Relaxed structures: GeSi2C2Sn

In GeSi2C2Sn, one Sn atom in 8 was replaced by As or Sb. All runs used one cell of 48 atoms, in which the atoms and the lattice relaxed.

GeSi2C2Sn (P63mc), relaxed in r2SCAN+SOC:
{"group": "P6_3mc", "cell": {"a": 3.495, "c": 17.655}, "sites": [["C", "2b", "1/3", "2/3", 0.0413], ["C", "2b", "1/3", "2/3", 0.711], ["Ge", "2b", "1/3", "2/3", 0.3768], ["Si", "2b", "1/3", "2/3", 0.511], ["Si", "2b", "1/3", "2/3", 0.8176], ["Sn", "2b", "1/3", "2/3", 0.1672]]}

GeSi2C2Sn (P63mc), relaxed in HSE03:
{"group": "P6_3mc", "cell": {"a": 3.491, "c": 17.634}, "sites": [["C", "2b", "1/3", "2/3", 0.2896], ["C", "2b", "1/3", "2/3", 0.9582], ["Ge", "2b", "1/3", "2/3", 0.6232], ["Si", "2b", "1/3", "2/3", 0.1827], ["Si", "2b", "1/3", "2/3", 0.4886], ["Sn", "2b", "1/3", "2/3", 0.8326]]}

GeSi2C2Sn (P63mc), relaxed in HSE06:
{"group": "P6_3mc", "cell": {"a": 3.489, "c": 17.608}, "sites": [["C", "2b", "1/3", "2/3", 0.2104], ["C", "2b", "1/3", "2/3", 0.5418], ["Ge", "2b", "1/3", "2/3", 0.8766], ["Si", "2b", "1/3", "2/3", 0.0112], ["Si", "2b", "1/3", "2/3", 0.3174], ["Sn", "2b", "1/3", "2/3", 0.6675]]}

As substituting for Sn in GeSi2C2Sn (P63mc), 1 in 8, relaxed in r2SCAN:
{"group": "P3m1", "cell": {"a": 6.982, "c": 17.547}, "sites": [["As", "1a", 0, 0, 0.3323], ["C", "1a", 0, 0, 0.4502], ["C", "1a", 0, 0, 0.7893], ["C", "1b", "1/3", "2/3", 0.2896], ["C", "1b", "1/3", "2/3", 0.9595], ["C", "3d", 0.313, 0.1565, 0.293], ["C", "3d", 0.3339, 0.1669, 0.9593], ["C", "3d", 0.5002, 0.0003, 0.7882], ["C", "3d", 0.5009, 0.0018, 0.4583], ["Ge", "1a", 0, 0, 0.1231], ["Ge", "1b", "1/3", "2/3", 0.6228], ["Ge", "3d", 0.3308, 0.1654, 0.6211], ["Ge", "3d", 0.501, 0.0021, 0.1256], ["Si", "1a", 0, 0, 0.6822], ["Si", "1a", 0, 0, 0.9889], ["Si", "1b", "1/3", "2/3", 0.1825], ["Si", "1b", "1/3", "2/3", 0.4884], ["Si", "3d", 0.3292, 0.1646, 0.1845], ["Si", "3d", 0.3367, 0.1683, 0.486], ["Si", "3d", 0.5003, 0.0006, 0.9901], ["Si", "3d", 0.5007, 0.0015, 0.6809], ["Sn", "1b", "1/3", "2/3", 0.8324], ["Sn", "3d", 0.0003, 0.5001, 0.3332], ["Sn", "3d", 0.334, 0.167, 0.8327]]}

As substituting for Sn in GeSi2C2Sn (P63mc), 1 in 8, relaxed in PBEsol:
{"group": "P3m1", "cell": {"a": 6.931, "c": 17.605}, "sites": [["As", "1a", 0, 0, 0.3335], ["C", "1a", 0, 0, 0.4506], ["C", "1a", 0, 0, 0.7896], ["C", "1b", "1/3", "2/3", 0.2896], ["C", "1b", "1/3", "2/3", 0.9594], ["C", "3d", 0.3128, 0.1564, 0.2938], ["C", "3d", 0.3338, 0.1669, 0.9594], ["C", "3d", 0.5001, 0.0003, 0.7885], ["C", "3d", 0.5005, 0.001, 0.4584], ["Ge", "1a", 0, 0, 0.122], ["Ge", "1b", "1/3", "2/3", 0.6213], ["Ge", "3d", 0.3309, 0.1655, 0.6197], ["Ge", "3d", 0.5015, 0.003, 0.1239], ["Si", "1a", 0, 0, 0.6833], ["Si", "1a", 0, 0, 0.9878], ["Si", "1b", "1/3", "2/3", 0.1834], ["Si", "1b", "1/3", "2/3", 0.487], ["Si", "3d", 0.3296, 0.1648, 0.1863], ["Si", "3d", 0.3357, 0.1678, 0.4848], ["Si", "3d", 0.5001, 0.0002, 0.9887], ["Si", "3d", 0.5009, 0.0017, 0.682], ["Sn", "1b", "1/3", "2/3", 0.8332], ["Sn", "3d", 0.0001, 0.5001, 0.3339], ["Sn", "3d", 0.334, 0.167, 0.8335]]}

As substituting for Sn in GeSi2C2Sn (P63mc), 1 in 8, relaxed in r2SCAN+SOC:
{"group": "P3m1", "cell": {"a": 6.982, "c": 17.546}, "sites": [["As", "1a", 0, 0, 0.3323], ["C", "1a", 0, 0, 0.4503], ["C", "1a", 0, 0, 0.7892], ["C", "1b", "1/3", "2/3", 0.2895], ["C", "1b", "1/3", "2/3", 0.9595], ["C", "3d", 0.3131, 0.1566, 0.293], ["C", "3d", 0.3338, 0.1669, 0.9593], ["C", "3d", 0.5002, 0.0003, 0.7882], ["C", "3d", 0.5009, 0.0017, 0.4583], ["Ge", "1a", 0, 0, 0.1231], ["Ge", "1b", "1/3", "2/3", 0.6227], ["Ge", "3d", 0.3313, 0.1656, 0.6211], ["Ge", "3d", 0.5011, 0.0021, 0.1256], ["Si", "1a", 0, 0, 0.6821], ["Si", "1a", 0, 0, 0.989], ["Si", "1b", "1/3", "2/3", 0.1824], ["Si", "1b", "1/3", "2/3", 0.4884], ["Si", "3d", 0.3293, 0.1646, 0.1845], ["Si", "3d", 0.3366, 0.1683, 0.486], ["Si", "3d", 0.5003, 0.0005, 0.9901], ["Si", "3d", 0.5006, 0.0012, 0.6809], ["Sn", "1b", "1/3", "2/3", 0.8325], ["Sn", "3d", 0.0003, 0.5002, 0.3332], ["Sn", "3d", 0.3339, 0.167, 0.8327]]}

As substituting for Sn in GeSi2C2Sn (P63mc), 1 in 8, relaxed in HSE03:
{"group": "P3m1", "cell": {"a": 6.972, "c": 17.516}, "sites": [["As", "1a", 0, 0, 0.3325], ["C", "1a", 0, 0, 0.4495], ["C", "1a", 0, 0, 0.7898], ["C", "1b", "1/3", "2/3", 0.29], ["C", "1b", "1/3", "2/3", 0.9592], ["C", "3d", 0.3114, 0.1557, 0.2938], ["C", "3d", 0.3339, 0.1669, 0.9589], ["C", "3d", 0.5002, 0.0004, 0.7887], ["C", "3d", 0.5008, 0.0016, 0.4578], ["Ge", "1a", 0, 0, 0.1229], ["Ge", "1b", "1/3", "2/3", 0.6228], ["Ge", "3d", 0.331, 0.1655, 0.6211], ["Ge", "3d", 0.5012, 0.0025, 0.1258], ["Si", "1a", 0, 0, 0.6825], ["Si", "1a", 0, 0, 0.9883], ["Si", "1b", "1/3", "2/3", 0.1827], ["Si", "1b", "1/3", "2/3", 0.4881], ["Si", "3d", 0.3287, 0.1644, 0.1852], ["Si", "3d", 0.3364, 0.1682, 0.4855], ["Si", "3d", 0.5004, 0.0007, 0.9897], ["Si", "3d", 0.5006, 0.0013, 0.6811], ["Sn", "1b", "1/3", "2/3", 0.8322], ["Sn", "3d", 0.0003, 0.5001, 0.333], ["Sn", "3d", 0.334, 0.167, 0.8325]]}

As substituting for Sn in GeSi2C2Sn (P63mc), 1 in 8, relaxed in HSE06:
{"group": "P3m1", "cell": {"a": 6.969, "c": 17.494}, "sites": [["As", "1a", 0, 0, 0.3326], ["C", "1a", 0, 0, 0.4493], ["C", "1a", 0, 0, 0.7898], ["C", "1b", "1/3", "2/3", 0.29], ["C", "1b", "1/3", "2/3", 0.9592], ["C", "3d", 0.3112, 0.1556, 0.2939], ["C", "3d", 0.3339, 0.1669, 0.9588], ["C", "3d", 0.5002, 0.0004, 0.7887], ["C", "3d", 0.5008, 0.0016, 0.4578], ["Ge", "1a", 0, 0, 0.1229], ["Ge", "1b", "1/3", "2/3", 0.6229], ["Ge", "3d", 0.331, 0.1655, 0.6212], ["Ge", "3d", 0.5014, 0.0027, 0.126], ["Si", "1a", 0, 0, 0.6823], ["Si", "1a", 0, 0, 0.9884], ["Si", "1b", "1/3", "2/3", 0.1825], ["Si", "1b", "1/3", "2/3", 0.4882], ["Si", "3d", 0.3285, 0.1643, 0.1851], ["Si", "3d", 0.3365, 0.1683, 0.4856], ["Si", "3d", 0.5004, 0.0008, 0.9898], ["Si", "3d", 0.5006, 0.0012, 0.6809], ["Sn", "1b", "1/3", "2/3", 0.8321], ["Sn", "3d", 0.0003, 0.5001, 0.333], ["Sn", "3d", 0.334, 0.167, 0.8323]]}

Sb substituting for Sn in GeSi2C2Sn (P63mc), 1 in 8, relaxed in r2SCAN:
{"group": "P3m1", "cell": {"a": 7.011, "c": 17.626}, "sites": [["C", "1a", 0, 0, 0.458], ["C", "1a", 0, 0, 0.7889], ["C", "1b", "1/3", "2/3", 0.2893], ["C", "1b", "1/3", "2/3", 0.9585], ["C", "3d", 0.332, 0.166, 0.2891], ["C", "3d", 0.3334, 0.1667, 0.9588], ["C", "3d", 0.5001, 0.0001, 0.7889], ["C", "3d", 0.5009, 0.0018, 0.4591], ["Ge", "1a", 0, 0, 0.1236], ["Ge", "1b", "1/3", "2/3", 0.6236], ["Ge", "3d", 0.0011, 0.5005, 0.1234], ["Ge", "3d", 0.3332, 0.1666, 0.6233], ["Sb", "1a", 0, 0, 0.3326], ["Si", "1a", 0, 0, 0.682], ["Si", "1a", 0, 0, 0.9889], ["Si", "1b", "1/3", "2/3", 0.1821], ["Si", "1b", "1/3", "2/3", 0.4895], ["Si", "3d", 0.0004, 0.5002, 0.9888], ["Si", "3d", 0.3343, 0.1671, 0.1811], ["Si", "3d", 0.3384, 0.1692, 0.4892], ["Si", "3d", 0.5001, 0.0002, 0.682], ["Sn", "1b", "1/3", "2/3", 0.8324], ["Sn", "3d", 0.0014, 0.5007, 0.3339], ["Sn", "3d", 0.3334, 0.1667, 0.8326]]}

Sb substituting for Sn in GeSi2C2Sn (P63mc), 1 in 8, relaxed in PBEsol:
{"group": "P3m1", "cell": {"a": 6.955, "c": 17.708}, "sites": [["C", "1a", 0, 0, 0.4588], ["C", "1a", 0, 0, 0.7894], ["C", "1b", "1/3", "2/3", 0.2897], ["C", "1b", "1/3", "2/3", 0.9585], ["C", "3d", 0.3329, 0.1664, 0.2894], ["C", "3d", 0.3333, 0.1667, 0.9589], ["C", "3d", 0.5001, 0.0001, 0.7893], ["C", "3d", 0.5005, 0.001, 0.4593], ["Ge", "1a", 0, 0, 0.1223], ["Ge", "1b", "1/3", "2/3", 0.622], ["Ge", "3d", 0.0015, 0.5008, 0.1214], ["Ge", "3d", 0.3331, 0.1666, 0.6217], ["Sb", "1a", 0, 0, 0.3337], ["Si", "1a", 0, 0, 0.6835], ["Si", "1a", 0, 0, 0.9878], ["Si", "1b", "1/3", "2/3", 0.1836], ["Si", "1b", "1/3", "2/3", 0.488], ["Si", "3d", 0.0006, 0.5003, 0.9872], ["Si", "3d", 0.3352, 0.1676, 0.1827], ["Si", "3d", 0.3375, 0.1688, 0.488], ["Si", "3d", 0.5002, 0.0004, 0.6834], ["Sn", "1b", "1/3", "2/3", 0.8333], ["Sn", "3d", 0.0014, 0.5007, 0.3347], ["Sn", "3d", 0.3334, 0.1667, 0.8336]]}

Sb substituting for Sn in GeSi2C2Sn (P63mc), 1 in 8, relaxed in r2SCAN+SOC:
{"group": "P3m1", "cell": {"a": 7.011, "c": 17.625}, "sites": [["C", "1a", 0, 0, 0.458], ["C", "1a", 0, 0, 0.789], ["C", "1b", "1/3", "2/3", 0.2893], ["C", "1b", "1/3", "2/3", 0.9585], ["C", "3d", 0.332, 0.166, 0.2891], ["C", "3d", 0.3334, 0.1667, 0.9588], ["C", "3d", 0.5001, 0.0001, 0.7889], ["C", "3d", 0.5009, 0.0018, 0.4591], ["Ge", "1a", 0, 0, 0.1236], ["Ge", "1b", "1/3", "2/3", 0.6236], ["Ge", "3d", 0.0011, 0.5006, 0.1234], ["Ge", "3d", 0.333, 0.1665, 0.6233], ["Sb", "1a", 0, 0, 0.3326], ["Si", "1a", 0, 0, 0.6821], ["Si", "1a", 0, 0, 0.9889], ["Si", "1b", "1/3", "2/3", 0.1821], ["Si", "1b", "1/3", "2/3", 0.4894], ["Si", "3d", 0.0004, 0.5002, 0.9888], ["Si", "3d", 0.3341, 0.1671, 0.1811], ["Si", "3d", 0.3384, 0.1692, 0.4892], ["Si", "3d", 0.5002, 0.0003, 0.682], ["Sn", "1b", "1/3", "2/3", 0.8324], ["Sn", "3d", 0.0014, 0.5007, 0.3338], ["Sn", "3d", 0.3334, 0.1667, 0.8326]]}

Sb substituting for Sn in GeSi2C2Sn (P63mc), 1 in 8, relaxed in HSE03:
{"group": "P3m1", "cell": {"a": 7.001, "c": 17.596}, "sites": [["C", "1a", 0, 0, 0.457], ["C", "1a", 0, 0, 0.7895], ["C", "1b", "1/3", "2/3", 0.2899], ["C", "1b", "1/3", "2/3", 0.9583], ["C", "3d", 0.3307, 0.1654, 0.29], ["C", "3d", 0.3335, 0.1667, 0.9584], ["C", "3d", 0.5001, 0.0001, 0.7894], ["C", "3d", 0.5008, 0.0017, 0.4586], ["Ge", "1a", 0, 0, 0.1234], ["Ge", "1b", "1/3", "2/3", 0.6236], ["Ge", "3d", 0.0008, 0.5004, 0.1236], ["Ge", "3d", 0.3331, 0.1666, 0.6232], ["Sb", "1a", 0, 0, 0.3326], ["Si", "1a", 0, 0, 0.6823], ["Si", "1a", 0, 0, 0.9882], ["Si", "1b", "1/3", "2/3", 0.1826], ["Si", "1b", "1/3", "2/3", 0.4891], ["Si", "3d", 0.0001, 0.5001, 0.9884], ["Si", "3d", 0.3336, 0.1668, 0.1818], ["Si", "3d", 0.3384, 0.1692, 0.4886], ["Si", "3d", 0.5001, 0.0001, 0.6823], ["Sn", "1b", "1/3", "2/3", 0.8323], ["Sn", "3d", 0.0017, 0.5008, 0.3339], ["Sn", "3d", 0.3334, 0.1667, 0.8324]]}

Sb substituting for Sn in GeSi2C2Sn (P63mc), 1 in 8, relaxed in HSE06:
{"group": "P3m1", "cell": {"a": 6.999, "c": 17.569}, "sites": [["C", "1a", 0, 0, 0.4568], ["C", "1a", 0, 0, 0.7896], ["C", "1b", "1/3", "2/3", 0.2899], ["C", "1b", "1/3", "2/3", 0.9583], ["C", "3d", 0.3303, 0.1652, 0.29], ["C", "3d", 0.3335, 0.1667, 0.9584], ["C", "3d", 0.5001, 0.0001, 0.7895], ["C", "3d", 0.5009, 0.0018, 0.4585], ["Ge", "1a", 0, 0, 0.1235], ["Ge", "1b", "1/3", "2/3", 0.6237], ["Ge", "3d", 0.0008, 0.5004, 0.1238], ["Ge", "3d", 0.3332, 0.1666, 0.6232], ["Sb", "1a", 0, 0, 0.3325], ["Si", "1a", 0, 0, 0.6822], ["Si", "1a", 0, 0, 0.9884], ["Si", "1b", "1/3", "2/3", 0.1823], ["Si", "1b", "1/3", "2/3", 0.4891], ["Si", "3d", 0.0001, 0.5, 0.9886], ["Si", "3d", 0.3334, 0.1667, 0.1815], ["Si", "3d", 0.3386, 0.1693, 0.4885], ["Si", "3d", 0.5001, 0.0001, 0.6822], ["Sn", "1b", "1/3", "2/3", 0.8323], ["Sn", "3d", 0.0017, 0.5009, 0.3337], ["Sn", "3d", 0.3334, 0.1667, 0.8324]]}
